Relaxed structures: HfS2

In HfS2, one Hf atom in 9 was replaced by In, Sb or Bi. All runs used one cell of 27 atoms, in which the atoms and the lattice relaxed.

In substituting for Hf in HfS2 (P-3m1), 1 in 9, relaxed in PBE+D3(BJ):
{"group": "R-3m", "cell": {"a": 10.877, "c": 17.038}, "sites": [["Hf", "6c", 0, 0, 0.3331], ["Hf", "18f", 0, 0.3321, 0], ["In", "3a", 0, 0, 0], ["S", "18h", 0.1025, 0.5513, 0.5799], ["S", "18h", 0.1109, 0.2218, 0.5813], ["S", "18h", 0.111, 0.2219, 0.2489]]}

Sb substituting for Hf in HfS2 (P-3m1), 1 in 9, relaxed in PBE+D3(BJ):
{"group": "R-3m", "cell": {"a": 10.878, "c": 17.273}, "sites": [["Hf", "6c", 0, 0, 0.3346], ["Hf", "18f", 0, 0.3364, 0], ["S", "18h", 0.1051, 0.5525, 0.5823], ["S", "18h", 0.1104, 0.2207, 0.2489], ["S", "18h", 0.111, 0.2221, 0.5825], ["Sb", "3a", 0, 0, 0]]}

Bi substituting for Hf in HfS2 (P-3m1), 1 in 9, relaxed in PBE+D3(BJ):
{"group": "R-3m", "cell": {"a": 10.993, "c": 16.965}, "sites": [["Bi", "3a", 0, 0, 0], ["Hf", "6c", 0, 0, 0.3337], ["Hf", "18f", 0, 0.3347, 0], ["S", "18h", 0.091, 0.5455, 0.5794], ["S", "18h", 0.1103, 0.2206, 0.2492], ["S", "18h", 0.1108, 0.2216, 0.5815]]}
